Relaxed structures from a DFT study of Sn on Se's site in As2Se3 (P21/c)

They can include metastable forms and reference structures, such as a clean host or a free molecule. Learned potentials proposed many of the starting structures, and made any amorphous part.

A periodic cell (As48Se71Sn, charge -1, atomic moments summing to 0.5 μB), relaxed in r2SCAN+rVV10:
120
Lattice="0.1042 9.9959 12.0943 -0.1042 9.9959 -12.0943 -12.9675 9.9959 -0.0064" pbc="T T T"
Se -2.528 11.983 -10.641
Se -6.365 15.905 -10.229
As -11.304 18.016 -9.257
As -3.966 12.952 -8.932
Se -4.553 10.85 -7.902
Se -0.195 10.904 -7.908
Se -12.715 17.01 -7.53
Se -8.39 17.004 -7.528
Se -6.689 13.787 -7.225
Se -2.421 13.764 -7.248
As -6.055 11.728 -6.182
As -1.716 11.725 -6.189
As -10.341 21.739 -6.18
As -2.701 8.244 -5.905
As -11.324 18.23 -5.924
As -7.009 18.25 -5.925
Se -2.033 6.191 -4.866
Sn -2.003 15.987 -4.896
Se -10.675 16.176 -4.885
Se -6.359 16.206 -4.871
Se -8.978 12.949 -4.572
Se -0.296 12.922 -4.584
Se -4.646 12.952 -4.586
Se -8.955 22.958 -4.567
Se -4.201 9.092 -4.181
Se -12.84 19.076 -4.203
Se -8.535 19.081 -4.198
Se -4.373 19.218 -4.221
As -4.796 6.975 -3.188
As -0.466 6.968 -3.192
As -9.102 16.956 -3.214
As -4.795 17.073 -3.234
As -0.326 16.984 -2.979
As -6.042 21.967 -2.853
As -10.372 11.95 -2.825
As -6.05 11.96 -2.846
As -1.729 11.958 -2.845
As -10.362 21.949 -2.844
Se -6.622 14.089 -1.863
Se -2.294 14.095 -1.865
Se -10.957 24.069 -1.852
Se -2.298 4.081 -1.844
Se -10.945 14.08 -1.842
Se -6.192 7.992 -1.465
Se -1.871 7.985 -1.472
Se -10.51 17.945 -1.476
Se -6.212 17.931 -1.432
Se -1.96 17.897 -1.42
Se -0.147 1.191 -1.155
Se -4.472 11.195 -1.172
Se -0.174 11.186 -1.156
Se -8.788 21.181 -1.171
Se -4.482 21.187 -1.173
Se -8.791 11.19 -1.147
As -3.816 3.242 -0.131
As -12.458 13.243 -0.119
As -8.13 13.257 -0.132
As -3.818 13.256 -0.141
As -12.463 23.237 -0.126
As -8.143 23.238 -0.132
As -0.502 6.734 0.14
As -4.768 6.781 0.136
As -9.106 16.713 0.111
As -4.8 16.711 0.154
As -0.526 16.748 0.164
As -9.03 26.77 0.154
Se -8.391 8.817 1.215
Se -4.132 8.833 1.171
Se -12.738 18.765 1.172
Se -8.505 18.764 1.183
Se -4.17 18.776 1.192
Se -12.794 28.792 1.2
Se -11.062 12.013 1.483
Se -6.728 12.043 1.481
Se -2.431 12.051 1.478
Se -11.079 21.998 1.475
Se -6.761 22 1.473
Se -10.652 15.845 1.825
Se -10.593 25.904 1.837
Se -2.033 5.917 1.854
Se -6.34 15.878 1.867
Se -2.007 15.896 1.926
As -11.251 17.907 2.837
As -6.826 8.019 2.885
As -2.562 8.043 2.88
As -6.924 17.998 2.852
As -2.601 18.022 2.878
As -12.465 13.031 3.205
As -8.151 13.038 3.204
As -3.821 13.097 3.202
As -12.498 22.995 3.205
As -8.167 23.012 3.2
Se -8.725 10.91 4.189
Se -0.143 10.878 4.198
Se -4.391 10.967 4.187
Se -8.746 20.887 4.19
Se -3.964 7.108 4.608
Se -8.333 17.018 4.588
Se -4.011 17.023 4.605
Se -10.907 13.803 4.891
Se -6.596 13.821 4.887
Se -2.239 13.835 4.87
Se -10.922 23.766 4.876
Se -0.179 6.758 5.15
As -1.647 11.743 5.917
As -5.914 11.763 5.91
As -10.268 21.708 5.918
As -2.636 8.434 6.242
As -11.508 18.168 6.23
As -6.921 18.245 6.169
Se -6.248 16.198 7.223
Se -10.609 16.202 7.319
Se -4.529 12.995 7.526
Se -0.21 12.96 7.524
Se -8.421 19.104 7.871
Se -12.688 19.125 8.093
As -8.978 16.997 8.91
As -1.608 11.955 9.251
Se -6.52 14.089 10.25
Se -10.289 18.032 10.68

A periodic cell (As48Se71Sn, charge +1, atomic moments summing to 0.6 μB), relaxed in r2SCAN+rVV10:
120
Lattice="0.1042 9.9959 12.0943 -0.1042 9.9959 -12.0943 -12.9675 9.9959 -0.0064" pbc="T T T"
Se -2.575 12.083 -10.588
Se -6.494 15.908 -10.285
As -11.347 18.034 -9.246
As -3.998 13.135 -8.902
Se -4.47 11.005 -7.885
Se -0.273 10.987 -7.863
Se -12.764 17.027 -7.526
Se -8.473 17.02 -7.545
Se -6.722 13.826 -7.239
Se -2.355 13.965 -7.221
As -6.056 11.782 -6.192
As -1.775 11.874 -6.174
As -10.352 21.765 -6.171
As -2.743 8.273 -5.918
As -7.088 18.244 -5.944
As -11.38 18.261 -5.928
Se -2.085 6.222 -4.884
Se -10.733 16.206 -4.883
Se -6.467 16.174 -4.904
Se -8.981 12.974 -4.573
Se -4.677 13.004 -4.561
Se -0.398 13.151 -4.554
Se -8.95 22.985 -4.57
Sn -2.311 15.667 -4.498
Se -4.127 18.978 -4.342
Se -4.263 9.12 -4.205
Se -12.892 19.125 -4.216
Se -8.562 19.099 -4.2
As -4.877 16.952 -3.284
As -4.845 6.995 -3.217
As -0.512 7.007 -3.219
As -9.17 16.98 -3.209
As -0.281 16.824 -3.035
As -10.364 21.986 -2.852
As -10.38 11.954 -2.846
As -6.085 11.982 -2.834
As -1.775 12.031 -2.8
As -6.051 21.96 -2.849
Se -2.303 4.088 -1.874
Se -10.976 14.072 -1.857
Se -6.627 14.103 -1.829
Se -10.947 24.098 -1.834
Se -2.309 14.137 -1.739
Se -6.273 8.005 -1.508
Se -1.923 8 -1.493
Se -1.878 17.813 -1.471
Se -6.168 17.938 -1.479
Se -10.573 17.995 -1.486
Se -0.181 1.165 -1.172
Se -8.789 11.198 -1.178
Se -4.454 11.189 -1.214
Se -0.185 11.213 -1.185
Se -8.811 21.193 -1.176
Se -4.485 21.191 -1.166
As -3.837 3.277 -0.158
As -12.492 13.215 -0.142
As -8.157 13.247 -0.118
As -3.906 13.206 -0.068
As -12.445 23.236 -0.109
As -8.138 23.246 -0.137
As -4.881 6.763 0.084
As -0.531 6.755 0.092
As -9.18 16.751 0.1
As -9.137 26.766 0.136
As -4.782 16.726 0.157
As -0.496 16.703 0.216
Se -4.224 8.81 1.127
Se -8.498 8.83 1.173
Se -12.857 18.788 1.174
Se -8.508 18.794 1.152
Se -4.138 18.798 1.159
Se -12.828 28.79 1.183
Se -11.096 12.006 1.483
Se -6.759 12.012 1.479
Se -2.47 12.005 1.491
Se -11.069 21.982 1.475
Se -6.739 22.023 1.472
Se -2.064 5.886 1.771
Se -10.682 15.892 1.818
Se -6.345 15.903 1.845
Se -2.031 15.883 1.924
Se -10.649 25.907 1.86
As -6.933 8.03 2.836
As -2.681 7.985 2.799
As -11.28 17.999 2.828
As -6.934 18.028 2.827
As -2.598 18.028 2.867
As -8.16 13.03 3.208
As -3.858 13.028 3.232
As -12.468 13.074 3.193
As -12.486 22.99 3.203
As -8.183 23.014 3.184
Se -8.761 10.909 4.198
Se -4.437 10.9 4.2
Se -0.109 10.868 4.193
Se -8.721 20.892 4.198
Se -4.127 6.906 4.444
Se -12.663 16.957 4.559
Se -8.343 17.026 4.551
Se -4.039 17.048 4.578
Se -10.89 13.822 4.869
Se -6.595 13.796 4.884
Se -2.265 13.771 4.892
Se -10.916 23.777 4.869
As -5.938 11.738 5.924
As -1.63 11.699 5.913
As -10.255 21.729 5.914
As -2.646 7.989 6.031
As -11.312 18.208 6.184
As -6.956 18.257 6.155
Se -10.596 16.176 7.237
Se -6.303 16.207 7.202
Se -0.223 12.926 7.513
Se -4.536 12.966 7.522
Se 0.054 8.919 7.877
Se -8.475 19.105 7.873
As -9.02 16.996 8.905
As -1.638 11.947 9.244
Se -6.538 14.091 10.225
Se -10.403 18.023 10.632

A periodic cell (As24Se35Sn), relaxed in r2SCAN+rVV10:
60
Lattice="0 9.9959 0 0.1042 0 12.0943 12.9675 0 0.0064" pbc="T T T"
As 3.911 6.748 0.131
As 8.16 6.72 0.17
As 12.445 6.758 0.287
Se 8.772 8.818 1.148
Se 0.188 8.838 1.221
Se 4.554 8.811 1.161
Se 1.873 2.037 1.484
Se 6.228 2.048 1.478
Se 10.51 2.086 1.486
Se 2.383 5.946 1.855
Se 6.629 5.899 1.884
Se 10.913 5.938 1.997
As 1.877 8.107 2.784
As 6.103 8.04 2.865
As 10.261 8.07 2.91
As 4.789 3.043 3.183
As 0.469 3.066 3.197
As 9.067 3.106 3.175
Se 4.213 0.915 4.176
Se 8.532 0.981 4.173
Se 12.768 0.96 4.186
Se 0.445 7.049 4.549
Se 4.645 7.037 4.566
Se 8.801 7.058 4.562
Se 2.036 3.798 4.888
Se 6.329 3.822 4.88
Se 10.635 3.889 4.88
As 2.689 1.723 5.9
As 7.015 1.772 5.908
As 11.268 1.798 5.907
As 10.121 8.428 6.141
As 1.823 8.179 6.216
As 6.041 8.257 6.18
Sn 11.573 6.275 6.817
Se 2.464 6.125 7.25
Se 6.683 6.19 7.214
Se 4.103 2.908 7.521
Se 12.742 2.919 7.531
Se 8.414 2.991 7.525
Se 13.025 8.777 7.841
Se 4.53 9.062 7.92
Se 8.714 9.165 7.926
As 4.005 6.944 8.939
As 8.271 6.999 8.859
As 11.327 1.92 9.249
As 7.012 1.97 9.247
As 12.629 6.756 9.217
As 2.719 1.898 9.259
Se 2.123 4.03 10.221
Se 6.431 4.098 10.225
Se 10.762 4.067 10.208
Se 6.863 7.901 10.634
Se 2.608 7.969 10.645
Se 11.132 7.87 10.723
Se 12.884 1.143 10.927
Se 4.297 1.168 10.944
Se 8.574 1.211 10.932
As 0.587 3.212 11.932
As 4.924 3.25 11.947
As 9.234 3.278 11.942

A periodic cell (As24Se35Sn), relaxed in r2SCAN+rVV10:
60
Lattice="0 9.9959 0 0.1042 0 12.0943 12.9675 0 0.0064" pbc="T T T"
As 3.884 6.729 0.149
As 8.166 6.696 0.165
As 12.447 6.745 0.189
Se 8.772 8.799 1.121
Se 0.206 8.822 1.163
Se 4.475 8.791 1.207
Se 6.202 2.018 1.438
Se 10.52 2.049 1.424
Se 1.866 2.072 1.453
Se 2.326 5.91 1.86
Se 6.617 5.888 1.875
Se 10.947 5.94 1.937
As 1.821 8.08 2.767
As 6.087 8.02 2.872
As 10.308 8.078 2.858
As 9.037 3.015 3.102
As 4.792 3.033 3.157
As 0.462 3.09 3.171
Se 8.511 0.896 4.124
Se 12.782 0.969 4.134
Se 4.196 0.914 4.154
Se 4.656 7.026 4.577
Se 0.355 7.079 4.646
Se 8.904 7.071 4.552
Se 6.358 3.793 4.84
Se 10.569 3.864 4.817
Se 2.038 3.824 4.858
As 11.249 1.774 5.841
As 7.014 1.73 5.859
As 2.687 1.753 5.876
As 6.087 8.23 6.175
As 1.776 8.295 6.243
As 10.292 8.348 6.158
Sn 11.58 6.016 6.79
Se 2.442 6.208 7.232
Se 6.713 6.155 7.196
Se 4.104 2.94 7.49
Se 8.419 2.933 7.484
Se 12.727 2.881 7.481
Se 4.598 9.053 7.918
Se 8.824 9.081 7.892
Se 0.237 9.011 7.96
As 4.017 6.944 8.927
As 8.292 6.94 8.854
As 12.753 6.886 9.105
As 2.701 1.934 9.22
As 7.012 1.925 9.208
As 11.329 1.889 9.222
Se 10.772 4.048 10.156
Se 2.114 4.071 10.185
Se 6.439 4.059 10.184
Se 6.875 7.862 10.615
Se 11.142 7.864 10.627
Se 2.646 7.983 10.645
Se 4.256 1.176 10.916
Se 8.581 1.178 10.888
Se 12.908 1.167 10.904
As 4.925 3.245 11.913
As 0.58 3.251 11.898
As 9.237 3.251 11.888

A periodic cell (As24Se35Sn, charge +2), relaxed in r2SCAN+rVV10:
60
Lattice="0 9.9959 0 0.1042 0 12.0943 12.9675 0 0.0064" pbc="T T T"
As 3.772 6.67 0.102
As 8.088 6.791 0.135
As 12.483 6.647 0.254
Se 8.762 8.867 1.099
Se 0.208 8.755 1.216
Se 4.077 8.764 1.334
Se 1.892 1.956 1.482
Se 6.297 1.996 1.489
Se 10.502 2.152 1.513
Se 2.317 5.783 1.849
Se 6.5 5.978 1.82
Se 10.846 5.921 1.879
As 1.942 8.011 2.702
As 10.26 8.07 2.81
As 5.965 8.063 2.882
As 0.52 3.018 3.197
As 4.816 2.969 3.181
As 9.053 3.191 3.177
Se 4.275 0.851 4.216
Se 12.734 0.97 4.236
Se 8.649 1.081 4.219
Se 8.749 7.073 4.465
Se 4.641 7.021 4.603
Se 0.163 6.855 4.785
Se 2.099 3.76 4.871
Se 6.322 3.831 4.865
Se 10.762 3.995 4.888
As 2.726 1.706 5.916
As 7.071 1.829 5.939
As 11.291 1.889 5.966
As 10.162 8.326 6.018
As 1.679 8.155 6.156
As 6.009 8.303 6.219
Sn 11.531 6.082 6.866
Se 2.435 6.142 7.24
Se 6.592 6.196 7.213
Se 4.132 2.912 7.528
Se 8.436 3.089 7.534
Se 12.796 3.055 7.536
Se 0.123 8.945 7.899
Se 8.827 9.046 7.868
Se 4.45 9.103 7.912
As 3.992 6.952 8.897
As 8.165 6.954 8.876
As 7.071 2.013 9.248
As 13 6.893 9.151
As 2.763 1.909 9.277
As 11.34 2.028 9.263
Se 10.844 4.168 10.246
Se 2.188 4.027 10.284
Se 6.45 4.111 10.255
Se 11.289 7.804 10.617
Se 2.49 7.954 10.611
Se 6.802 7.988 10.612
Se 4.368 1.151 10.933
Se 12.873 1.155 10.915
Se 8.685 1.256 10.892
As 9.26 3.335 11.926
As 0.616 3.177 11.963
As 4.976 3.208 11.982

A periodic cell (As24Se35Sn, charge +2), relaxed in r2SCAN+rVV10:
60
Lattice="0 9.9959 0 0.1042 0 12.0943 12.9675 0 0.0064" pbc="T T T"
As 3.828 6.779 0.139
As 8.154 6.74 0.154
As 12.501 6.692 0.281
Se 8.824 8.819 1.128
Se 0.126 8.81 1.215
Se 4.444 8.846 1.167
Se 1.887 1.99 1.482
Se 6.27 2.008 1.465
Se 10.485 2.136 1.492
Se 6.562 5.931 1.821
Se 2.335 5.915 1.862
Se 10.911 5.872 1.904
As 1.745 8.04 2.847
As 10.31 8.006 2.848
As 6.027 8.063 2.833
As 4.82 3.024 3.16
As 0.521 3.078 3.189
As 9.048 3.19 3.184
Se 4.256 0.914 4.195
Se 8.638 1.046 4.198
Se 12.75 1.007 4.208
Se 8.814 6.952 4.499
Se 4.614 7.061 4.548
Se 0.337 6.986 4.567
Se 6.358 3.846 4.838
Se 2.099 3.82 4.86
Se 10.668 4.003 4.884
As 2.737 1.762 5.905
As 7.043 1.808 5.887
As 11.222 1.871 5.869
As 10.284 8.05 6.06
As 1.69 8.21 6.176
As 6.017 8.271 6.161
Se 6.601 6.183 7.197
Se 2.388 6.184 7.258
Se 4.151 2.972 7.51
Se 8.423 3.029 7.519
Se 12.654 3.18 7.483
Sn 11.068 5.646 7.702
Se 12.95 8.851 7.83
Se 8.931 9.011 7.786
Se 4.516 9.118 7.887
As 8.201 6.971 8.813
As 3.965 7.015 8.919
As 2.764 1.959 9.232
As 7.04 1.97 9.228
As 13.009 6.895 9.208
As 11.283 2.021 9.263
Se 6.492 4.082 10.243
Se 2.168 4.063 10.261
Se 10.828 4.168 10.277
Se 6.885 7.931 10.606
Se 2.549 8.063 10.631
Se 11.262 7.805 10.651
Se 8.704 1.188 10.849
Se 4.345 1.176 10.894
Se 12.859 1.198 10.875
As 0.632 3.21 11.957
As 4.959 3.231 11.957
As 9.138 3.237 11.968

A periodic cell (As24Se35Sn, charge -1, atomic moments summing to 0.5 μB), relaxed in r2SCAN+rVV10:
60
Lattice="0 9.9959 0 0.1042 0 12.0943 12.9675 0 0.0064" pbc="T T T"
As 12.442 6.739 0.134
As 3.842 6.812 0.119
As 8.123 6.792 0.103
Se 8.779 8.846 1.129
Se 0.131 8.796 1.189
Se 4.462 8.849 1.195
Se 1.91 2.005 1.49
Se 6.221 2.021 1.492
Se 10.563 2.054 1.522
Se 2.322 5.916 1.83
Se 6.593 5.939 1.82
Se 10.889 5.916 1.838
As 1.692 8.013 2.847
As 10.299 8.039 2.845
As 6.057 8.057 2.844
As 4.805 3.028 3.199
As 0.509 3.079 3.195
As 9.21 3.132 3.224
Se 4.208 0.912 4.206
Se 8.641 0.991 4.247
Se 12.835 0.97 4.252
Se 8.872 7.044 4.509
Se 0.293 6.985 4.57
Se 4.636 7.053 4.555
Se 2.081 3.839 4.868
Se 6.366 3.793 4.88
Se 10.869 3.988 4.851
As 7.038 1.729 5.909
As 2.703 1.772 5.926
As 11.34 1.834 5.946
As 10.404 8.143 6.114
As 1.663 8.27 6.176
As 6.055 8.252 6.161
Se 2.399 6.22 7.215
Se 6.636 6.172 7.196
Sn 10.652 5.693 7.449
Se 4.124 2.971 7.531
Se 8.398 2.959 7.544
Se 12.796 3.017 7.551
Se 8.928 8.998 7.825
Se 0.123 9.011 7.862
Se 4.541 9.117 7.872
As 12.681 6.826 8.949
As 8.217 6.904 8.861
As 3.953 7.006 8.898
As 7.018 1.944 9.279
As 2.716 1.967 9.254
As 11.379 1.999 9.268
Se 2.148 4.09 10.254
Se 6.446 4.078 10.251
Se 10.849 4.139 10.29
Se 11.181 7.875 10.574
Se 2.561 8.035 10.612
Se 6.841 8.025 10.596
Se 4.273 1.183 10.936
Se 8.633 1.188 10.917
Se 12.938 1.174 10.92
As 0.63 3.229 11.969
As 4.928 3.24 11.974
As 9.284 3.234 11.995

A periodic cell (As24Se35Sn, charge +1, atomic moments summing to 0.6 μB), relaxed in r2SCAN+rVV10:
60
Lattice="0 9.9959 0 0.1042 0 12.0943 12.9675 0 0.0064" pbc="T T T"
As 3.836 6.725 0.165
As 12.469 6.709 0.238
As 8.127 6.766 0.176
Se 8.772 8.855 1.132
Se 0.204 8.798 1.215
Se 4.272 8.796 1.312
Se 1.891 2.02 1.488
Se 6.272 2.023 1.48
Se 10.526 2.126 1.483
Se 2.312 5.842 1.876
Se 10.898 5.944 1.925
Se 6.566 5.959 1.877
As 1.839 8.02 2.783
As 6.016 8.07 2.903
As 10.288 8.09 2.853
As 4.824 3.019 3.183
As 0.512 3.067 3.207
As 9.059 3.129 3.152
Se 4.261 0.901 4.205
Se 8.604 1.012 4.187
Se 12.769 0.983 4.2
Se 8.833 7.09 4.53
Se 4.651 7.034 4.619
Se 0.278 6.969 4.732
Se 2.093 3.8 4.888
Se 6.359 3.829 4.87
Se 10.665 3.949 4.88
As 2.723 1.733 5.914
As 7.062 1.797 5.915
As 11.286 1.852 5.919
As 10.243 8.363 6.09
As 1.74 8.233 6.225
As 6.048 8.278 6.221
Sn 11.542 6.066 6.86
Se 6.666 6.192 7.227
Se 2.431 6.186 7.277
Se 4.134 2.931 7.527
Se 8.442 3.03 7.528
Se 12.781 2.995 7.523
Se 0.179 8.989 7.942
Se 4.521 9.09 7.938
Se 8.855 9.075 7.901
As 8.235 6.962 8.889
As 4.002 6.965 8.953
As 12.865 6.894 9.142
As 7.055 1.988 9.245
As 2.755 1.924 9.27
As 11.346 1.985 9.256
Se 2.169 4.053 10.248
Se 6.458 4.103 10.238
Se 10.824 4.131 10.219
Se 6.843 7.947 10.634
Se 11.215 7.853 10.644
Se 2.588 7.989 10.668
Se 4.333 1.172 10.949
Se 8.651 1.24 10.905
Se 12.895 1.18 10.926
As 0.621 3.227 11.95
As 9.259 3.316 11.924
As 4.966 3.241 11.966

A periodic cell (As24Se35Sn, charge +1, atomic moments summing to 0.5 μB), relaxed in r2SCAN+rVV10:
60
Lattice="0 9.9959 0 0.1042 0 12.0943 12.9675 0 0.0064" pbc="T T T"
As 3.706 6.754 0.167
As 8.146 6.725 0.263
Se 12.885 8.793 1.186
Se 4.396 8.761 1.274
Se 2.101 2.002 1.439
Se 8.73 8.741 1.391
Se 6.379 2.008 1.494
Se 10.634 2.114 1.461
Se 2.125 5.901 1.831
Se 6.565 5.821 1.899
Se 10.855 5.805 1.899
As 1.535 8.013 2.81
As 5.956 7.91 2.924
As 10.405 7.907 2.972
As 9.205 3.14 3.142
As 0.732 3.043 3.163
As 4.985 3.073 3.205
Se 0.096 0.924 4.171
Se 4.392 0.941 4.195
Se 8.787 0.954 4.178
Se 4.545 6.869 4.624
Se 11.008 3.852 4.681
Se 0.222 7.05 4.664
Se 2.238 3.827 4.885
Se 6.579 3.783 4.894
Se 9.12 6.989 4.91
As 7.134 1.641 5.816
As 11.461 1.69 5.805
As 2.882 1.769 5.928
As 1.796 8.228 6.137
As 5.981 8.09 6.193
As 10.317 8.584 6.419
Sn 10.298 4.919 7.174
Se 2.209 6.206 7.34
Se 6.564 6.086 7.374
Se 8.605 2.648 7.538
Se 4.324 2.964 7.516
Se 12.672 3.122 7.5
Se 0.356 9.299 7.785
Se 4.48 9.033 7.898
Se 8.539 9.148 7.941
As 11.837 7.469 8.225
As 3.83 6.965 8.965
As 8.132 7.008 8.984
As 2.934 1.94 9.231
As 11.452 1.908 9.324
As 7.064 1.856 9.369
Se 2.349 4.057 10.229
Se 6.614 4.059 10.239
Se 10.892 4.074 10.27
Se 11.03 8.067 10.484
Se 2.434 8 10.67
Se 6.775 7.916 10.776
Se 0.133 1.191 10.898
Se 4.518 1.159 10.914
Se 8.713 1.142 10.984
As 0.814 3.256 11.937
As 5.086 3.245 11.982
As 9.277 3.262 11.959
As 12.386 6.788 12.096

A periodic cell (As24Se35Sn, charge +2), relaxed in HSE06:
60
Lattice="0 9.9959 0 0.1042 0 12.0943 12.9675 0 0.0064" pbc="T T T"
As 3.784 6.759 0.154
As 8.188 6.734 0.271
Se 0.045 8.842 1.109
Se 4.461 8.774 1.231
Se 8.854 8.738 1.369
Se 1.999 2.071 1.451
Se 6.245 2.093 1.496
Se 10.442 2.12 1.461
Se 11.029 5.926 1.776
Se 2.182 5.958 1.797
Se 6.625 5.894 1.913
As 1.628 8.068 2.774
As 6.006 7.983 2.899
As 10.565 7.988 2.919
As 9.004 3.079 3.143
As 0.627 3.067 3.174
As 4.857 3.134 3.208
Se 8.542 0.959 4.131
Se 4.284 1.011 4.174
Se 12.991 0.959 4.185
Se 4.62 6.968 4.611
Se 0.315 7.124 4.604
Se 10.804 3.798 4.701
Se 2.134 3.849 4.874
Se 6.429 3.83 4.909
Se 9.365 7.014 4.905
As 6.95 1.692 5.795
As 11.363 1.708 5.778
As 2.791 1.808 5.912
As 6.056 8.122 6.198
As 1.819 8.267 6.155
As 10.517 8.477 6.517
Sn 10.013 4.834 7.178
Se 2.313 6.223 7.263
Se 6.692 6.128 7.357
Se 8.479 2.552 7.529
Se 4.202 2.975 7.521
Se 12.468 3.099 7.496
Se 4.576 9.015 7.9
Se 0.4 9.229 7.887
Se 8.723 9.091 7.979
As 12.018 7.299 8.307
As 3.901 6.943 8.916
As 8.212 6.997 9.02
As 2.835 1.961 9.239
As 11.311 1.909 9.33
As 6.903 1.865 9.371
Se 2.236 4.054 10.235
Se 6.493 4.059 10.218
Se 10.725 4.035 10.272
Se 11.104 8.045 10.437
Se 2.542 7.973 10.632
Se 6.847 7.911 10.777
Se 4.405 1.212 10.927
Se 12.983 1.229 10.898
Se 8.53 1.155 10.991
As 0.711 3.264 11.932
As 9.114 3.256 11.943
As 4.978 3.293 11.964
As 12.564 6.812 12.075

A periodic cell (As24Se35Sn, charge +1, net moment 1 μB), relaxed in HSE06:
60
Lattice="0 9.9959 0 0.1042 0 12.0943 12.9675 0 0.0064" pbc="T T T"
As 8.156 6.738 0.146
As 3.824 6.781 0.13
As 12.483 6.701 0.222
Se 8.796 8.811 1.107
Se 0.111 8.784 1.205
Se 4.452 8.824 1.164
Se 1.896 2.015 1.502
Se 6.246 2.071 1.49
Se 10.479 2.133 1.539
Se 2.321 5.938 1.841
Se 6.589 5.958 1.823
Se 10.896 5.916 1.866
As 1.717 8.032 2.834
As 10.277 8.021 2.83
As 6.035 8.069 2.821
As 0.532 3.073 3.205
As 4.829 3.058 3.199
As 9.091 3.195 3.232
Se 4.266 0.958 4.214
Se 12.794 1.016 4.236
Se 8.624 1.075 4.219
Se 8.815 6.972 4.45
Se 4.636 7.075 4.536
Se 0.346 7.003 4.562
Se 2.094 3.817 4.872
Se 6.374 3.848 4.869
Se 10.748 3.966 4.894
As 2.743 1.776 5.912
As 7.048 1.815 5.902
As 11.294 1.876 5.921
As 10.302 8.009 6.05
As 1.676 8.2 6.202
As 6.01 8.265 6.152
Se 2.402 6.184 7.239
Se 6.626 6.205 7.178
Se 4.131 2.956 7.531
Se 8.42 2.991 7.546
Se 12.682 3.093 7.542
Sn 10.773 5.687 7.594
Se 8.932 8.998 7.757
Se 13.01 8.839 7.866
Se 4.514 9.081 7.875
As 8.192 6.977 8.8
As 3.943 6.993 8.908
As 12.83 6.783 9.073
As 2.761 1.948 9.257
As 7.042 1.966 9.267
As 11.335 2.01 9.286
Se 2.156 4.039 10.268
Se 6.474 4.065 10.256
Se 10.814 4.101 10.34
Se 11.23 7.762 10.603
Se 6.889 7.909 10.596
Se 2.561 8.005 10.621
Se 4.329 1.196 10.922
Se 8.652 1.203 10.903
Se 12.905 1.19 10.907
As 0.64 3.204 11.966
As 4.952 3.245 11.961
As 9.193 3.248 11.981

A periodic cell (As24Se35Sn), relaxed in HSE06:
60
Lattice="0 9.9959 0 0.1042 0 12.0943 12.9675 0 0.0064" pbc="T T T"
As 3.837 6.793 0.127
As 8.136 6.777 0.122
As 12.472 6.741 0.152
Se 8.78 8.832 1.115
Se 0.137 8.793 1.185
Se 4.47 8.824 1.181
Se 1.91 2.028 1.495
Se 6.228 2.077 1.49
Se 10.499 2.107 1.533
Se 2.324 5.943 1.83
Se 6.612 5.961 1.824
Se 10.897 5.956 1.823
As 1.708 8.028 2.836
As 6.056 8.061 2.832
As 10.296 8.055 2.823
As 0.527 3.061 3.204
As 4.821 3.062 3.204
As 9.142 3.18 3.239
Se 4.239 0.959 4.202
Se 12.844 0.983 4.228
Se 8.63 1.062 4.213
Se 8.89 7.042 4.485
Se 4.655 7.063 4.54
Se 0.34 7.018 4.572
Se 2.08 3.813 4.881
Se 6.37 3.819 4.883
Se 10.813 3.913 4.865
As 2.729 1.769 5.916
As 7.042 1.772 5.897
As 11.345 1.833 5.926
As 10.382 8.105 6.112
As 1.697 8.236 6.195
As 6.032 8.256 6.154
Se 2.425 6.206 7.215
Se 6.623 6.203 7.196
Se 4.121 2.945 7.537
Se 8.398 2.945 7.545
Se 12.747 3.022 7.548
Sn 10.618 5.734 7.525
Se 8.903 8.999 7.801
Se 0.15 8.947 7.878
Se 4.533 9.09 7.869
As 12.731 6.81 8.943
As 3.951 7.001 8.9
As 8.146 6.974 8.866
As 2.734 1.944 9.26
As 7.031 1.933 9.274
As 11.373 1.99 9.279
Se 6.456 4.042 10.248
Se 2.139 4.048 10.251
Se 10.826 4.076 10.339
Se 11.206 7.795 10.552
Se 2.581 8.012 10.62
Se 6.836 7.988 10.623
Se 4.282 1.19 10.944
Se 8.641 1.194 10.914
Se 12.932 1.184 10.923
As 0.639 3.217 11.965
As 4.935 3.245 11.955
As 9.23 3.242 11.973

A periodic cell (As24Se35Sn, charge -1, net moment 1 μB), relaxed in HSE06:
60
Lattice="0 9.9959 0 0.1042 0 12.0943 12.9675 0 0.0064" pbc="T T T"
As 3.978 6.748 0.082
As 8.22 6.737 0.139
As 12.431 6.731 0.189
Se 8.829 8.799 1.147
Se 0.231 8.749 1.189
Se 4.552 8.776 1.173
Se 10.525 2.041 1.429
Se 1.876 2.039 1.465
Se 6.204 2.072 1.457
Se 2.397 5.885 1.745
Se 6.689 5.917 1.84
Se 10.913 5.942 1.913
As 1.793 7.918 2.78
As 6.129 8.02 2.834
As 10.374 8.068 2.876
As 9.117 3.039 3.131
As 0.475 3.028 3.186
As 4.805 3.062 3.176
Se 8.533 0.95 4.156
Se 12.812 0.926 4.168
Se 4.245 0.952 4.17
Se 4.691 7.062 4.529
Se 8.999 7.158 4.615
Se 6.369 3.818 4.845
Se 10.657 3.807 4.801
Se 2.026 3.773 4.867
Se 12.747 6.736 5.176
As 2.708 1.725 5.878
As 11.301 1.748 5.867
As 7.029 1.77 5.868
As 6.075 8.278 6.126
As 1.427 8.135 6.21
As 10.354 8.416 6.245
Sn 11.067 5.962 7.206
Se 6.74 6.25 7.178
Se 2.378 6.201 7.278
Se 4.087 2.912 7.499
Se 12.762 2.881 7.48
Se 8.425 2.957 7.484
Se 4.55 9.106 7.806
Se 8.705 9.242 7.833
Se 0.291 9.073 8.091
As 4.011 7.007 8.835
As 8.282 7.114 8.812
As 12.757 6.946 9.105
As 2.719 1.926 9.245
As 7.044 1.949 9.212
As 11.374 1.924 9.226
Se 2.129 4.039 10.218
Se 10.804 4.046 10.204
Se 6.475 4.059 10.206
Se 6.894 7.903 10.638
Se 2.715 7.994 10.622
Se 11.142 7.846 10.656
Se 4.3 1.19 10.911
Se 8.609 1.192 10.879
Se 12.923 1.179 10.917
As 0.619 3.232 11.926
As 9.268 3.237 11.898
As 4.949 3.252 11.905
